Orthorhombic MgCdHgTe3 from first principles

The starting structure is that of CdTe (F-43m), with 1/3 of the Cd replaced by Hg and 1/3 of the Cd replaced by Mg in one ordered arrangement.

Method
We optimised the atoms and lattice with plane-wave r2SCAN in VASP, keeping the symmetry. We then ran the hybrid HSE06@PBE (GPAW) on the result. For comparison we relaxed it with PBEsol (VASP) and the machine-learned potential PET-OMAD-S.

Computing times, on virtual CPUs of a shared Intel Xeon server
Method | k-points | One run
r2SCAN (VASP) | 5×5×5 | not given
r2SCAN (GPAW) | 5×5×5 | 22 min on 8 CPUs
PBEsol (VASP) | 5×5×5 | not given
GLLB-SC (GPAW) | 5×5×5 | 3.5 min on 2 CPUs
HSE06@PBE (GPAW) | 3×3×3 | 7.1 min on 2 CPUs
PET-OMAD-S | n/a | under 1 s on 1 CPU
One run is the wall time to compute the 6-atom cell from scratch, at fixed geometry with those k-points, plus any analysis of its bands, orbitals and charges, which differs between methods.

Spin-orbit coupling is left out of the properties listed below, though the crystal holds Hg and Te.

Structure
Orthorhombic, Imm2 (No. 44), with a = 4.636 Å, b = 4.636 Å, c = 19.448 Å
Mg 2a (0, 0, 1/3)
Cd 2a (0, 0, 0.9988)
Te 2b (0, 1/2, 0.2531), 2b (1/2, 0, 0.4140), 2b (1/2, 0, 0.0829)
Hg 2a (0, 0, 0.6678)

Mg has 4 Te at 2.79 to 2.80 Å; Cd has 4 Te at 2.84 to 2.85 Å; Hg has 4 Te at 2.85 Å.

Stability
At 0 K, PBEsol finds no imaginary vibration at the zone centre.

Properties
Property | Method and value
Band gap (eV) | r2SCAN gives 1.01, HSE06@PBE gives 1.32, PBEsol gives 0.59
Formation energy (eV/atom) | r2SCAN gives −0.596, PBEsol gives −0.438, PET-OMAD-S gives −0.440
Volume per atom (Å³) | r2SCAN gives 34.83, PBEsol gives 34.07, PET-OMAD-S gives 34.06
Bulk modulus (GPa) | PBEsol gives 40, PET-OMAD-S gives 37
Harmonic-mean electron mass (m_e) | r2SCAN gives 0.096, PBEsol gives 0.059
Harmonic-mean hole mass (m_e) | r2SCAN gives 0.23, PBEsol gives 0.16
Shear modulus (GPa) | PBEsol gives 13, PET-OMAD-S gives 10

In r2SCAN the gap is direct; the valence edge is mainly Te p; the conduction edge is mainly Te s and Hg s.